Relaxed structures: Y2Sc5N7

Biaxial strain was applied to Y2Sc5N7 in the (0001) plane. Positive strain is tensile. Indices refer to the conventional cell of the ordered crystal (R-3m). On the cubic axes of the simpler crystal in which Sc and Y aren't told apart, (0001) is of the type {111}. The atoms and the rest of the lattice relaxed, so that the only stress is the imposed one.

Y2Sc5N7 (R-3m), -0.75% biaxial strain in the (0001) plane, relaxed in r2SCAN (VASP):
{"group": "R-3m", "cell": {"a": 3.246, "c": 56.246}, "sites": [["N", "3b", 0, 0, 0.5], ["N", "6c", 0, 0, 0.069], ["N", "6c", 0, 0, 0.2127], ["N", "6c", 0, 0, 0.3563], ["Sc", "3a", 0, 0, 0], ["Sc", "6c", 0, 0, 0.1437], ["Sc", "6c", 0, 0, 0.2874], ["Y", "6c", 0, 0, 0.4282]]}

Y2Sc5N7 (R-3m), -0.75% biaxial strain in the (0001) plane, relaxed in PBEsol (VASP):
{"group": "R-3m", "cell": {"a": 3.219, "c": 55.789}, "sites": [["N", "3b", 0, 0, 0.5], ["N", "6c", 0, 0, 0.0689], ["N", "6c", 0, 0, 0.2126], ["N", "6c", 0, 0, 0.3563], ["Sc", "3a", 0, 0, 0], ["Sc", "6c", 0, 0, 0.1437], ["Sc", "6c", 0, 0, 0.2874], ["Y", "6c", 0, 0, 0.4281]]}

Y2Sc5N7 (R-3m), -1.5% biaxial strain in the (0001) plane, relaxed in r2SCAN (VASP):
{"group": "R-3m", "cell": {"a": 3.221, "c": 56.432}, "sites": [["N", "3b", 0, 0, 0.5], ["N", "6c", 0, 0, 0.0689], ["N", "6c", 0, 0, 0.2126], ["N", "6c", 0, 0, 0.3563], ["Sc", "3a", 0, 0, 0], ["Sc", "6c", 0, 0, 0.1437], ["Sc", "6c", 0, 0, 0.2874], ["Y", "6c", 0, 0, 0.4282]]}

Y2Sc5N7 (R-3m), -1.5% biaxial strain in the (0001) plane, relaxed in PBEsol (VASP):
{"group": "R-3m", "cell": {"a": 3.194, "c": 55.994}, "sites": [["N", "3b", 0, 0, 0.5], ["N", "6c", 0, 0, 0.0689], ["N", "6c", 0, 0, 0.2126], ["N", "6c", 0, 0, 0.3563], ["Sc", "3a", 0, 0, 0], ["Sc", "6c", 0, 0, 0.1437], ["Sc", "6c", 0, 0, 0.2874], ["Y", "6c", 0, 0, 0.4281]]}

Y2Sc5N7 (R-3m), -2.25% biaxial strain in the (0001) plane, relaxed in r2SCAN (VASP):
{"group": "R-3m", "cell": {"a": 3.197, "c": 56.619}, "sites": [["N", "3b", 0, 0, 0.5], ["N", "6c", 0, 0, 0.0689], ["N", "6c", 0, 0, 0.2126], ["N", "6c", 0, 0, 0.3563], ["Sc", "3a", 0, 0, 0], ["Sc", "6c", 0, 0, 0.1437], ["Sc", "6c", 0, 0, 0.2874], ["Y", "6c", 0, 0, 0.4282]]}

Y2Sc5N7 (R-3m), -2.25% biaxial strain in the (0001) plane, relaxed in PBEsol (VASP):
{"group": "R-3m", "cell": {"a": 3.17, "c": 56.196}, "sites": [["N", "3b", 0, 0, 0.5], ["N", "6c", 0, 0, 0.0688], ["N", "6c", 0, 0, 0.2125], ["N", "6c", 0, 0, 0.3563], ["Sc", "3a", 0, 0, 0], ["Sc", "6c", 0, 0, 0.1437], ["Sc", "6c", 0, 0, 0.2875], ["Y", "6c", 0, 0, 0.4281]]}

Y2Sc5N7 (R-3m), -2.25% biaxial strain in the (0001) plane, other dimensions held, relaxed in r2SCAN (VASP):
{"group": "R-3m", "cell": {"a": 3.197, "c": 56.063}, "sites": [["N", "3b", 0, 0, 0.5], ["N", "6c", 0, 0, 0.0689], ["N", "6c", 0, 0, 0.2126], ["N", "6c", 0, 0, 0.3563], ["Sc", "3a", 0, 0, 0], ["Sc", "6c", 0, 0, 0.1437], ["Sc", "6c", 0, 0, 0.2874], ["Y", "6c", 0, 0, 0.4281]]}

Y2Sc5N7 (R-3m), -2.25% biaxial strain in the (0001) plane, other dimensions held, relaxed in PBEsol (VASP):
{"group": "R-3m", "cell": {"a": 3.17, "c": 55.589}, "sites": [["N", "3b", 0, 0, 0.5], ["N", "6c", 0, 0, 0.0688], ["N", "6c", 0, 0, 0.2125], ["N", "6c", 0, 0, 0.3563], ["Sc", "3a", 0, 0, 0], ["Sc", "6c", 0, 0, 0.1438], ["Sc", "6c", 0, 0, 0.2875], ["Y", "6c", 0, 0, 0.4281]]}
